Relaxed structures: FeCoB2

In FeCoB2, every Fe atom was replaced by Mn, Ni or Nd. Each began in the structure of FeCoB2, and the atoms and the lattice relaxed within its symmetry.

MnCoB2 (Pmn21), spin-polarized, relaxed in PBE (VASP):
{"group": "Pmn2_1", "cell": {"a": 3.021, "b": 5.308, "c": 4.011}, "sites": [["B", "2a", 0, 0.2254, 0.6185], ["B", "2a", 0, 0.707, 0.8817], ["Co", "2a", 0, 0.5794, 0.3773], ["Mn", "2a", 0, 0.065, 0.1225]]}

NiCoB2 (Pmn21), relaxed in PBE (VASP):
{"group": "Pmn2_1", "cell": {"a": 2.985, "b": 5.432, "c": 3.915}, "sites": [["B", "2a", 0, 0.2264, 0.6196], ["B", "2a", 0, 0.7099, 0.8798], ["Co", "2a", 0, 0.5733, 0.3801], ["Ni", "2a", 0, 0.0683, 0.1205]]}
